Relaxed structures: GeS

Biaxial strain was applied to a sheet of GeS in its plane. Positive strain is tensile. Only the atoms relaxed in the strained cells.

A sheet of GeS, -0.75% biaxial strain in its plane, relaxed in PBE (Quantum ESPRESSO) (doubtful):
4
Lattice="3.6258 0 0 0 4.4622 0 0 0 15.6827" pbc="T T F"
Ge 0.906 1.655 6.564
S 2.719 0.009 6.767
S 0.906 2.24 8.916
Ge 2.719 3.887 9.119

A sheet of GeS, +0.75% biaxial strain in its plane, relaxed in PBE (Quantum ESPRESSO) (doubtful):
4
Lattice="3.6806 0 0 0 4.5296 0 0 0 15.6827" pbc="T T F"
Ge 0.92 1.663 6.568
S 2.76 0.026 6.777
S 0.92 2.291 8.906
Ge 2.76 3.928 9.115
